Relaxed structures: BaRu2P2

One point defect at a time was put into BaRu2P2: P vacancy; Ru vacancy; B interstitial. The perfect cell has 25 atoms. Its lattice was held, and the atoms relaxed.

A neutral P vacancy in BaRu2P2 (I4/mmm), 25-atom cell, relaxed in PBEsol (VASP):
{"group": "I4", "cell": {"a": 8.979, "c": 11.933}, "sites": [["Ba", "2a", 0, 0, 0.5992], ["Ba", "8c", 0.1004, 0.3017, 0.0989], ["P", "2a", 0, 0, 0.9474], ["P", "8c", 0.099, 0.2982, 0.4428], ["P", "8c", 0.1038, 0.3007, 0.7567], ["Ru", "4b", 0, 0.5, 0.3492], ["Ru", "8c", 0.0983, 0.7995, 0.8498], ["Ru", "8c", 0.1003, 0.8008, 0.3519]]}

A neutral Ru vacancy in BaRu2P2 (I4/mmm), 25-atom cell, relaxed in PBEsol (VASP):
{"group": "I-4", "cell": {"a": 8.979, "c": 11.933}, "sites": [["Ba", "2b", 0, 0, 0.5], ["Ba", "8g", 0.1001, 0.3017, 0.0027], ["P", "4e", 0, 0, 0.1537], ["P", "8g", 0.0973, 0.3058, 0.3376], ["P", "8g", 0.0981, 0.3002, 0.6535], ["Ru", "2d", 0, 0.5, 0.75], ["Ru", "8g", 0.1001, 0.8014, 0.2498], ["Ru", "8g", 0.1032, 0.8005, 0.7494]]}

A neutral B interstitial in BaRu2P2 (I4/mmm), 25-atom cell, relaxed in PBEsol (VASP):
{"group": "I4/m", "cell": {"a": 8.979, "c": 11.933}, "sites": [["B", "2a", 0, 0, 0], ["Ba", "2b", 0, 0, 0.5], ["Ba", "8h", 0.1054, 0.3122, 0], ["P", "4e", 0, 0, 0.1515], ["P", "16i", 0.1001, 0.2991, 0.3436], ["Ru", "4d", 0, 0.5, 0.25], ["Ru", "16i", 0.0999, 0.8002, 0.2491]]}
